Relaxed structures: Xe

In pure Xe, every Xe atom was replaced by Ar, Kr or Rn. Each began in the structure of Xe, and the atoms and the lattice relaxed within its symmetry.

Xe (Fm-3m), relaxed in PBEsol+D3(BJ)-ATM+SOC (our DFT code):
{"group": "Fm-3m", "cell": {"a": 6.03}, "sites": [["Xe", "4a", 0, 0, 0]]}

Ar (Fm-3m), relaxed in rVV10 (VASP):
{"group": "Fm-3m", "cell": {"a": 5.126}, "sites": [["Ar", "4a", 0, 0, 0]]}

Ar (Fm-3m), relaxed in r2SCAN+D3(BJ) (VASP):
{"group": "Fm-3m", "cell": {"a": 5.216}, "sites": [["Ar", "4a", 0, 0, 0]]}

Ar (Fm-3m), relaxed in PBEsol+D3(BJ)-ATM+SOC (our DFT code):
{"group": "Fm-3m", "cell": {"a": 5.454}, "sites": [["Ar", "4a", 0, 0, 0]]}

Ar (Fm-3m), relaxed in r2SCAN+D4+SOC (our DFT code):
{"group": "Fm-3m", "cell": {"a": 5.317}, "sites": [["Ar", "4a", 0, 0, 0]]}

Kr (Fm-3m), relaxed in rVV10 (VASP):
{"group": "Fm-3m", "cell": {"a": 5.538}, "sites": [["Kr", "4a", 0, 0, 0]]}

Kr (Fm-3m), relaxed in r2SCAN+D3(BJ) (VASP):
{"group": "Fm-3m", "cell": {"a": 5.667}, "sites": [["Kr", "4a", 0, 0, 0]]}

Kr (Fm-3m), relaxed in PBEsol+D3(BJ)-ATM+SOC (our DFT code):
{"group": "Fm-3m", "cell": {"a": 5.69}, "sites": [["Kr", "4a", 0, 0, 0]]}

Kr (Fm-3m), relaxed in r2SCAN+D4+SOC (our DFT code):
{"group": "Fm-3m", "cell": {"a": 5.727}, "sites": [["Kr", "4a", 0, 0, 0]]}

Rn (Fm-3m), relaxed in PBEsol+D3(BJ)-ATM+SOC (our DFT code):
{"group": "Fm-3m", "cell": {"a": 6.086}, "sites": [["Rn", "4a", 0, 0, 0]]}

Rn (Fm-3m), relaxed in r2SCAN+D4+SOC (our DFT code):
{"group": "Fm-3m", "cell": {"a": 6.426}, "sites": [["Rn", "4a", 0, 0, 0]]}
